Relaxed structures: B5N2PAs2

One point defect at a time was put into B5N2PAs2: B vacancy (site 4 of 5); N vacancy (site 1 of 2). The perfect cell has 30 atoms. Its lattice was held, and the atoms relaxed.

B5N2PAs2 (Cm), relaxed in PBEsol:
{"group": "Cm", "cell": {"a": 9.965, "b": 3.046, "c": 7.459, "beta": 119.46}, "sites": [["As", "2a", 0.0124, 0, 0.0244], ["As", "2a", 0.387, 0, 0.5741], ["B", "2a", 0.1361, 0.5, 0.1954], ["B", "2a", 0.168, 0, 0.5143], ["B", "2a", 0.2961, 0.5, 0.9819], ["B", "2a", 0.4088, 0, 0.3184], ["B", "2a", 0.4935, 0.5, 0.7491], ["N", "2a", 0.0907, 0.5, 0.3857], ["N", "2a", 0.3101, 0.5, 0.2047], ["P", "2a", 0.1972, 0, 0.8022]]}

B5N2PAs2 (Cm), relaxed in r2SCAN+rVV10:
{"group": "Cm", "cell": {"a": 9.994, "b": 3.061, "c": 7.471, "beta": 119.53}, "sites": [["As", "2a", 0.0121, 0, 0.0238], ["As", "2a", 0.3875, 0, 0.575], ["B", "2a", 0.1343, 0.5, 0.1928], ["B", "2a", 0.1697, 0, 0.5163], ["B", "2a", 0.2962, 0.5, 0.981], ["B", "2a", 0.4094, 0, 0.3201], ["B", "2a", 0.4936, 0.5, 0.7488], ["N", "2a", 0.0906, 0.5, 0.3858], ["N", "2a", 0.3098, 0.5, 0.204], ["P", "2a", 0.1968, 0, 0.8025]]}

A neutral B vacancy (site 4 of 5) in B5N2PAs2 (Cm), 30-atom cell, relaxed in r2SCAN (doubtful: the result may have an error that comes from the set-up or the analysis):
29
Lattice="-5.0044 -4.5993 0.0181 -5.0044 4.5993 0.0181 3.6629 0 -6.5218" pbc="T T T"
As -1.404 1.445 -6.416
As -1.402 -1.499 -6.324
As -6.292 -0.049 -6.342
N -4.164 1.863 -5.285
B -0.709 -3.063 -5.197
N -4.137 -1.946 -5.246
B -0.63 0.022 -5.15
N 0.971 -0.016 -5.189
B -0.648 2.956 -5.226
B -3.453 -3.187 -4.456
B -3.499 3.017 -4.489
N -1.88 -3.414 -4.133
N -1.843 2.966 -4.038
N -1.457 0.178 -3.843
B -6.539 -0.046 -3.239
B -1.485 1.604 -3.169
B -1.384 -0.944 -2.96
As -4.526 -0.042 -2.925
As -4.543 3.013 -2.756
As -4.505 -3.014 -2.693
B -4.14 -1.454 -1.574
B 0.842 -0.013 -1.65
B -4.156 1.457 -1.645
P -2.31 -1.416 -1.277
P -2.31 1.526 -1.305
P -7.35 -0.017 -1.235
B -1.965 0.015 -0.053
B -7.066 1.568 -0.073
B -7.064 -1.585 -0.029

A neutral B vacancy (site 4 of 5) in B5N2PAs2 (Cm), 30-atom cell, relaxed in PBEsol (doubtful: the result may have an error that comes from the set-up or the analysis):
29
Lattice="-4.9823 -4.5692 0.0174 -4.9823 4.5692 0.0174 3.6459 0 -6.5073" pbc="T T T"
As -1.404 1.428 -6.405
As -1.401 -1.485 -6.306
As -6.263 -0.051 -6.32
N -4.145 1.861 -5.275
B -0.703 -3.038 -5.163
N -4.117 -1.946 -5.234
N 0.977 -0.024 -5.165
B -0.649 2.932 -5.198
B -0.616 0.024 -5.128
B -3.476 3.018 -4.487
B -3.429 -3.167 -4.45
N -1.867 -3.387 -4.119
N -1.838 2.959 -4.026
N -1.442 0.19 -3.837
B -6.508 -0.061 -3.223
B -1.493 1.608 -3.172
B -1.393 -0.945 -2.965
As -4.473 -0.046 -2.984
As -4.53 2.98 -2.761
As -4.491 -2.985 -2.691
B -4.127 -1.423 -1.561
B 0.821 -0.019 -1.643
B -4.141 1.424 -1.64
P -2.298 -1.404 -1.28
P -7.321 -0.023 -1.253
P -2.297 1.509 -1.31
B -7.048 1.553 -0.066
B -7.044 -1.574 -0.02
B -1.95 0.015 -0.036

A neutral B vacancy (site 4 of 5) in B5N2PAs2 (Cm), 30-atom cell, relaxed in r2SCAN+rVV10 (doubtful: the result may have an error that comes from the set-up or the analysis):
29
Lattice="-4.9971 -4.5913 0.0186 -4.9971 4.5913 0.0186 3.6582 0 -6.5138" pbc="T T T"
As -1.401 1.442 -6.408
As -1.4 -1.496 -6.316
As -6.281 -0.048 -6.331
N -4.156 1.86 -5.276
B -0.706 -3.056 -5.187
N -4.129 -1.941 -5.237
N 0.972 -0.019 -5.18
B -0.647 2.951 -5.217
B -0.628 0.022 -5.144
B -3.492 3.016 -4.483
B -3.445 -3.179 -4.448
N -1.876 -3.402 -4.123
N -1.841 2.964 -4.031
N -1.458 0.176 -3.841
B -6.526 -0.047 -3.229
B -1.487 1.602 -3.167
B -1.388 -0.95 -2.962
As -4.51 -0.042 -2.934
As -4.538 3.006 -2.753
As -4.501 -3.009 -2.69
B -4.137 -1.448 -1.57
B 0.84 -0.014 -1.647
B -4.15 1.451 -1.643
P -2.308 -1.416 -1.278
P -2.306 1.523 -1.304
P -7.338 -0.018 -1.236
B -1.96 0.014 -0.052
B -7.056 1.563 -0.069
B -7.054 -1.581 -0.026

A neutral N vacancy (site 1 of 2) in B5N2PAs2 (Cm), 30-atom cell, spin-polarized, relaxed in r2SCAN:
29
Lattice="-5.0044 -4.5993 0.0181 -5.0044 4.5993 0.0181 3.6629 0 -6.5218" pbc="T T T"
As -1.284 -1.503 -6.359
As -6.288 -0.03 -6.341
As -1.311 1.533 -6.342
B -1.228 -3.066 -5.236
N -3.959 -1.635 -5.156
B -0.684 0.006 -5.232
N 1.046 0.102 -5.174
B -0.684 3.061 -5.232
B -3.517 -3.066 -4.424
B -3.344 -0.288 -4.447
B -3.344 3.354 -4.447
N -1.798 -0.078 -3.983
N -1.798 3.144 -3.983
N -1.941 -3.066 -3.943
B -1.508 -1.484 -3.113
B -6.512 -0.049 -3.094
B -1.543 1.533 -3.134
As -4.525 0.017 -2.808
As -4.525 3.049 -2.808
As -4.598 -3.066 -2.733
B -4.131 -1.532 -1.631
B 0.873 -0.001 -1.649
B -4.107 1.533 -1.637
P -2.282 1.533 -1.288
P -2.297 -1.551 -1.245
P -7.301 0.018 -1.227
B -6.97 -1.532 -0.112
B -1.965 -0.001 -0.13
B -6.925 1.533 -0.105

A neutral N vacancy (site 1 of 2) in B5N2PAs2 (Cm), 30-atom cell, spin-polarized, relaxed in PBEsol:
29
Lattice="-4.9823 -4.5692 0.0174 -4.9823 4.5692 0.0174 3.6459 0 -6.5073" pbc="T T T"
As -1.278 -1.504 -6.342
As -6.26 -0.019 -6.325
As -1.307 1.523 -6.329
B -1.111 -3.046 -5.183
N -3.941 -1.607 -5.151
B -0.666 0.002 -5.219
N 1.041 0.084 -5.168
B -0.666 3.044 -5.219
B -3.485 -3.046 -4.412
B -3.317 -0.304 -4.429
B -3.317 3.35 -4.429
N -1.798 -0.07 -3.991
N -1.798 3.116 -3.991
N -1.947 -3.046 -3.921
B -1.561 1.523 -3.156
B -1.525 -1.526 -3.12
B -6.507 0.003 -3.103
As -4.516 0.024 -2.82
As -4.516 3.022 -2.82
As -4.597 -3.046 -2.742
B -4.123 -1.523 -1.631
B 0.86 0 -1.648
B -4.097 1.523 -1.633
P -2.269 1.523 -1.293
P -2.288 -1.55 -1.236
P -7.271 0.027 -1.219
B -6.936 -1.521 -0.114
B -1.954 -0.002 -0.131
B -6.92 1.523 -0.044

A neutral N vacancy (site 1 of 2) in B5N2PAs2 (Cm), 30-atom cell, spin-polarized, relaxed in r2SCAN+rVV10:
29
Lattice="-4.9971 -4.5913 0.0186 -4.9971 4.5913 0.0186 3.6582 0 -6.5138" pbc="T T T"
As -1.28 -1.499 -6.351
As -6.277 -0.031 -6.332
As -1.309 1.53 -6.334
B -1.216 -3.061 -5.228
B -0.679 0.006 -5.224
N 1.045 0.101 -5.168
B -0.679 3.055 -5.224
N -3.952 -1.632 -5.149
B -3.511 -3.061 -4.418
B -3.339 -0.28 -4.447
B -3.339 3.341 -4.447
N -1.796 -0.075 -3.979
N -1.796 3.136 -3.979
N -1.937 -3.061 -3.936
B -1.507 -1.487 -3.109
B -6.504 -0.044 -3.09
B -1.544 1.53 -3.135
As -4.519 0.019 -2.808
As -4.519 3.042 -2.808
As -4.593 -3.061 -2.73
B -4.125 -1.529 -1.63
B 0.872 -0.002 -1.649
B -4.103 1.53 -1.633
P -2.278 1.53 -1.288
P -2.292 -1.55 -1.24
P -7.289 0.02 -1.221
B -6.959 -1.53 -0.111
B -1.962 0 -0.13
B -6.922 1.53 -0.083
